Orthorhombic La2NiGa3 from first principles

La2NiGa3 was derived from La2NiGe3 (Pmm2) by replacing Ge by Ga.

We optimised the atoms and lattice with plane-wave r2SCAN, keeping the symmetry. For comparison we relaxed it with the hybrid HSE06.

Computing times, on virtual CPUs of a shared AMD EPYC server
Method | k-points | One run
r2SCAN | 9×9×5 | 85 s on 1 CPU
r2SCAN+rVV10 | 9×9×5 | 89 s on 4 CPUs
HSE06 | 7×7×4 | 83 s on 4 CPUs
HSEsol | 7×7×4 | 88 s on 4 CPUs
PBEsol+DMFT (w2dynamics) | 8×8×4 | not given
One run is the wall time to compute the 6-atom cell from scratch, at fixed geometry with those k-points, plus any analysis of its bands, orbitals and charges, which differs between methods. DMFT's k-points and times are for primitive cells, which can have fewer atoms, and one run covers its bands and all the iterations of its loop.

A machine-learned potential finds that this structure, once disturbed, distorts and gains at least 7 meV per atom. The properties listed below are for a state with no moment on Ni. The plasma energy is the unscreened one, from the bands' slopes on the Fermi surface, which was sampled on a fine grid of its own, and not on the k-mesh. It is not the plasmon's energy, which is shifted by transitions between bands. Among metals that have been measured, Drude fits to optical data mostly come within 10% of such values for simple and noble metals. They are up to about 40% lower for transition metals and their compounds, and lower still for strongly correlated ones. The mean over directions is a root mean square. The product ρλ of resistivity and mean free path follows from the Fermi surface alone, which was sampled on a fine grid of its own, and not on the k-mesh. It assumes one mean free path λ for all electrons, and gives neither ρ nor λ by itself. The smaller it is, the less resistivity a thin film's or wire's surfaces add. As a guide to real films it is rough: among metals that have been measured, fits to resistivity against thickness match it for some, and are larger for most, at times tenfold. The mean over directions is a harmonic one. HSE06 tends to make a metal's bands too wide and its moments too large, so a GGA is often nearer to measurement.

{"space_group": "Pmm2 (No. 25)", "abc_angstrom": [4.103, 4.335, 7.624], "angles": [90, 90, 90], "sites": [["Ni", "1c", 0.5, 0, 0.672], ["Ga", "1c", 0.5, 0, 0.3474], ["Ga", "1d", 0.5, 0.5, 0.8318], ["Ga", "1d", 0.5, 0.5, 0.1686], ["La", "1a", 0, 0, 0.9893], ["La", "1b", 0, 0.5, 0.5154]]}

At 0 K, PBEsol in a DFT program finds no imaginary vibration at the zone centre, though the machine-learned potential PET-OMat-S finds it unstable, with imaginary vibration in a supercell of 24 atoms (down to 46i cm⁻¹).

Method | Formation energy (eV/atom) | Volume per atom (Å³) | Drude plasma energy (mean over directions), in eV | Resistivity times mean free path, ρλ (mean over directions), in 10⁻¹⁶ Ω m²
r2SCAN | −0.644 | 22.60 | 3.23 | 15.5
HSE06 | −0.662 | 22.51 | n/a | n/a

It has no band gap in r2SCAN. It has none in HSE06 or HSEsol either. Dynamical mean-field theory (PBEsol+DMFT in w2dynamics; U = 8.5 eV and J = 0.93 eV on Ni d; no 4f states) describes the paramagnet at 600 K. Such results depend on U and J. The paramagnet is a Fermi liquid. It has a mass enhancement of 1.1 and no large unscreened d moment.